Crystal record: Nb2IrPtSi2 (P21/c)

Nb2IrPtSi2 was built from NbPtSi (Pnma) by making a 2 + 2 superlattice of Pt and Ir (010) planes.

Method
We optimised the atoms and lattice with plane-wave r2SCAN in our DFT code, keeping the symmetry. For comparison we relaxed it with the hybrid HSE06 (our DFT code), PBEsol (our DFT code) and the machine-learned potential PET-OMat-S.

Computing times, on virtual CPUs of a shared AMD EPYC server
Method | k-points | One run
r2SCAN (our DFT code) | 5×4×4 | 86 s on 2 CPUs
r2SCAN (VASP) | 5×4×4 | not given
PBEsol (our DFT code) | 5×4×4 | 2.1 min on 1 CPU
TM (VASP) | 5×4×4 | not given
HSE06 (our DFT code) | 5×4×4 | 2.1 min on 8 CPUs
HSE12 (our DFT code) | 5×4×4 | 1.9 min on 8 CPUs
PET-OMat-S | n/a | under 1 s on 1 CPU
One run is the wall time to compute the 24-atom cell from scratch, at fixed geometry with those k-points, plus any analysis of its bands, orbitals and charges, which differs between methods.

HSE06 tends to make a metal's bands too wide and its moments too large, so a GGA is often nearer to measurement. The density of states is a broadened average over interpolated bands, and can be 20% or more from the value at the Fermi level itself.

Properties
Property | Method and value
Formation energy (eV/atom) | r2SCAN gives −0.900, HSE06 gives −1.003, PBEsol gives −0.894, PET-OMat-S gives −0.846
Volume per atom (Å³) | r2SCAN gives 14.97, HSE06 gives 14.80, PBEsol gives 14.77, PET-OMat-S gives 15.22
Bulk modulus (GPa) | PBEsol gives 250, PET-OMat-S gives 228
Density of states within 0.4 eV of E_F (states/eV per atom) | r2SCAN gives 0.43, HSE06 gives 0.32, PBEsol gives 0.48
Shear modulus (GPa) | PBEsol gives 118, PET-OMat-S gives 104
Debye temperature from elasticity (K) | PBEsol gives 429, PET-OMat-S gives 405

It has no band gap in r2SCAN, and the states at the Fermi level are mainly Nb d. It has none in HSE06 or HSE12 either.

Stability
At 0 K, PBEsol finds no imaginary vibration at the zone centre.

Structure
Monoclinic, P21/c (No. 14), with a = 7.577 Å, b = 7.340 Å, c = 6.459 Å, β = 90.1°
Si 4e (0.623, 0.372, 0.230), 4e (0.127, 0.375, 0.233)
Nb 4e (0.377, 0.169, 0.027), 4e (0.873, 0.166, 0.026)
Ir 4e (0.624, 0.063, 0.354)
Pt 4e (0.126, 0.063, 0.351)